Relaxed structures: VNi2Zn

In VNi2Zn, one Zn atom in 8 was replaced by Al, Cd or Hg. All runs used one cell of 32 atoms, in which the atoms and the lattice relaxed.

VNi2Zn (P4/mmm), relaxed in r2SCAN:
{"group": "P4/mmm", "cell": {"a": 2.567, "c": 7.03}, "sites": [["Ni", "2h", 0.5, 0.5, 0.2515], ["V", "1a", 0, 0, 0], ["Zn", "1b", 0, 0, 0.5]]}

VNi2Zn (P4/mmm), relaxed in r2SCAN+SOC:
{"group": "P4/mmm", "cell": {"a": 2.567, "c": 7.031}, "sites": [["Ni", "2h", 0.5, 0.5, 0.2515], ["V", "1a", 0, 0, 0], ["Zn", "1b", 0, 0, 0.5]]}

Al substituting for Zn in VNi2Zn (P4/mmm), 1 in 8, relaxed in r2SCAN:
{"group": "I4/mmm", "cell": {"a": 7.271, "c": 14.03}, "sites": [["Al", "2b", 0, 0, 0.5], ["Ni", "16n", 0, 0.2496, 0.3774], ["Ni", "16n", 0, 0.2499, 0.1249], ["V", "4d", 0, 0.5, 0.25], ["V", "4e", 0, 0, 0.2515], ["V", "8f", 0.25, 0.25, 0.25], ["Zn", "2a", 0, 0, 0], ["Zn", "4c", 0, 0.5, 0], ["Zn", "8h", 0.2475, 0.2475, 0]]}

Al substituting for Zn in VNi2Zn (P4/mmm), 1 in 8, relaxed in PBEsol:
{"group": "I4/mmm", "cell": {"a": 7.242, "c": 14.001}, "sites": [["Al", "2b", 0, 0, 0.5], ["Ni", "16n", 0, 0.2498, 0.3767], ["Ni", "16n", 0, 0.2499, 0.1255], ["V", "4d", 0, 0.5, 0.25], ["V", "4e", 0, 0, 0.2514], ["V", "8f", 0.25, 0.25, 0.25], ["Zn", "2a", 0, 0, 0], ["Zn", "4c", 0, 0.5, 0], ["Zn", "8h", 0.2474, 0.2474, 0]]}

Al substituting for Zn in VNi2Zn (P4/mmm), 1 in 8, relaxed in r2SCAN+SOC:
{"group": "I4/mmm", "cell": {"a": 7.271, "c": 14.031}, "sites": [["Al", "2b", 0, 0, 0.5], ["Ni", "16n", 0, 0.2496, 0.3774], ["Ni", "16n", 0, 0.2499, 0.1249], ["V", "4d", 0, 0.5, 0.25], ["V", "4e", 0, 0, 0.2516], ["V", "8f", 0.25, 0.25, 0.25], ["Zn", "2a", 0, 0, 0], ["Zn", "4c", 0, 0.5, 0], ["Zn", "8h", 0.2475, 0.2475, 0]]}

Cd substituting for Zn in VNi2Zn (P4/mmm), 1 in 8, relaxed in r2SCAN:
{"group": "I4/mmm", "cell": {"a": 7.292, "c": 14.185}, "sites": [["Cd", "2b", 0, 0, 0.5], ["Ni", "16n", 0, 0.2489, 0.1252], ["Ni", "16n", 0, 0.2556, 0.3728], ["V", "4d", 0, 0.5, 0.25], ["V", "4e", 0, 0, 0.2506], ["V", "8f", 0.25, 0.25, 0.25], ["Zn", "2a", 0, 0, 0], ["Zn", "4c", 0, 0.5, 0], ["Zn", "8h", 0.2451, 0.2451, 0]]}

Cd substituting for Zn in VNi2Zn (P4/mmm), 1 in 8, relaxed in PBEsol:
{"group": "I4/mmm", "cell": {"a": 7.262, "c": 14.146}, "sites": [["Cd", "2b", 0, 0, 0.5], ["Ni", "16n", 0, 0.2489, 0.1258], ["Ni", "16n", 0, 0.2553, 0.3724], ["V", "4d", 0, 0.5, 0.25], ["V", "4e", 0, 0, 0.2506], ["V", "8f", 0.25, 0.25, 0.25], ["Zn", "2a", 0, 0, 0], ["Zn", "4c", 0, 0.5, 0], ["Zn", "8h", 0.2452, 0.2452, 0]]}

Cd substituting for Zn in VNi2Zn (P4/mmm), 1 in 8, relaxed in r2SCAN+SOC:
{"group": "I4/mmm", "cell": {"a": 7.292, "c": 14.186}, "sites": [["Cd", "2b", 0, 0, 0.5], ["Ni", "16n", 0, 0.2489, 0.1252], ["Ni", "16n", 0, 0.2556, 0.3728], ["V", "4d", 0, 0.5, 0.25], ["V", "4e", 0, 0, 0.2505], ["V", "8f", 0.25, 0.25, 0.25], ["Zn", "2a", 0, 0, 0], ["Zn", "4c", 0, 0.5, 0], ["Zn", "8h", 0.2451, 0.2451, 0]]}

Hg substituting for Zn in VNi2Zn (P4/mmm), 1 in 8, relaxed in r2SCAN:
{"group": "I4/mmm", "cell": {"a": 7.292, "c": 14.237}, "sites": [["Hg", "2b", 0, 0, 0.5], ["Ni", "16n", 0, 0.2492, 0.125], ["Ni", "16n", 0, 0.2554, 0.3718], ["V", "4d", 0, 0.5, 0.25], ["V", "4e", 0, 0, 0.2491], ["V", "8f", 0.25, 0.25, 0.25], ["Zn", "2a", 0, 0, 0], ["Zn", "4c", 0, 0.5, 0], ["Zn", "8h", 0.2443, 0.2443, 0]]}

Hg substituting for Zn in VNi2Zn (P4/mmm), 1 in 8, relaxed in PBEsol:
{"group": "I4/mmm", "cell": {"a": 7.263, "c": 14.191}, "sites": [["Hg", "2b", 0, 0, 0.5], ["Ni", "16n", 0, 0.2492, 0.1256], ["Ni", "16n", 0, 0.2552, 0.3715], ["V", "4d", 0, 0.5, 0.25], ["V", "4e", 0, 0, 0.2494], ["V", "8f", 0.25, 0.25, 0.25], ["Zn", "2a", 0, 0, 0], ["Zn", "4c", 0, 0.5, 0], ["Zn", "8h", 0.2444, 0.2444, 0]]}

Hg substituting for Zn in VNi2Zn (P4/mmm), 1 in 8, relaxed in r2SCAN+SOC:
{"group": "I4/mmm", "cell": {"a": 7.291, "c": 14.236}, "sites": [["Hg", "2b", 0, 0, 0.5], ["Ni", "16n", 0, 0.2493, 0.1249], ["Ni", "16n", 0, 0.2551, 0.3718], ["V", "4d", 0, 0.5, 0.25], ["V", "4e", 0, 0, 0.249], ["V", "8f", 0.25, 0.25, 0.25], ["Zn", "2a", 0, 0, 0], ["Zn", "4c", 0, 0.5, 0], ["Zn", "8h", 0.2445, 0.2445, 0]]}
